Relaxed structures: KNiFeAs2

In KNiFeAs2, every K atom was replaced by Na, Rb or Cs. Each began in the structure of KNiFeAs2, and the atoms and the lattice relaxed within its symmetry.

KNiFeAs2 (I-4m2), relaxed in PBE (VASP):
{"group": "I-4m2", "cell": {"a": 3.801, "c": 13.848}, "sites": [["As", "4e", 0, 0, 0.3473], ["Fe", "2d", 0, 0.5, 0.75], ["K", "2a", 0, 0, 0], ["Ni", "2c", 0, 0.5, 0.25]]}

RbNiFeAs2 (I-4m2), held on the lattice of KNiFeAs2, relaxed in PBE (VASP):
{"group": "I-4m2", "cell": {"a": 3.801, "c": 13.845}, "sites": [["As", "4e", 0, 0, 0.3461], ["Fe", "2d", 0, 0.5, 0.75], ["Ni", "2c", 0, 0.5, 0.25], ["Rb", "2a", 0, 0, 0]]}
